Nb4InC2Bi (P-6m2)

The starting structure is a calculated one from the Open Quantum Materials Database.

How was it computed?
Our DFT code relaxed the cell in r2SCAN, with our DFT code's soft PAW datasets, plane waves to 500 eV, Gaussian smearing of 0.1 eV. That geometry also served for the hybrid HSE06 (our DFT code). A copy was also relaxed with PBEsol (our DFT code).

Computing times, on virtual CPUs of a shared Intel Xeon server
Method | k-points | One run
r2SCAN (our DFT code) | 13×13×3 | 2.3 min on 1 CPU
r2SCAN (VASP) | 13×13×3 | not given
PBEsol (our DFT code) | 13×13×3 | 62 s on 1 CPU
HSE06 (our DFT code) | 12×12×3 | 1.9 min on 8 CPUs
One run is the wall time to compute the 8-atom cell from scratch, at fixed geometry with those k-points, plus any analysis of its bands, orbitals and charges, which differs between methods.

The formation energy's elemental references include diamond-cubic C. HSE06 tends to make a metal's bands too wide and its moments too large, so a GGA is often nearer to measurement. The density of states is a broadened average over interpolated bands, and can be 20% or more from the value at the Fermi level itself.

Where are the atoms?
The crystal is hexagonal (P-6m2). Its primitive cell in POSCAR format:
Nb4InC2Bi
1.0
3.292 0 0
-1.646 2.8509 0
0 0 13.9062
C Nb In Bi
2 4 1 1
Direct
0.6667 0.3333 0.2512
0.6667 0.3333 0.7488
0 0 0.3318
0 0 0.6682
0.3333 0.6667 0.17
0.3333 0.6667 0.83
0 0 0
0.3333 0.6667 0.5

What does the calculation predict?
Property | Method and value
Formation energy (eV/atom) | r2SCAN gives −0.411, PBEsol gives −0.404
Volume per atom (Å³) | r2SCAN gives 16.31, PBEsol gives 15.93
Bulk modulus (GPa) | PBEsol gives 166
Density of states at E_F (states/eV per atom) | r2SCAN gives 0.44, HSE06 gives 0.35, PBEsol gives 0.47
Shear modulus (GPa) | PBEsol gives 72
Debye temperature from elasticity (K) | PBEsol gives 368

It has no band gap in r2SCAN, and the states at the Fermi level are mainly Nb d. It has none in HSE06 either.

What is known of its stability?
At 0 K, PBEsol finds no imaginary vibration at the zone centre.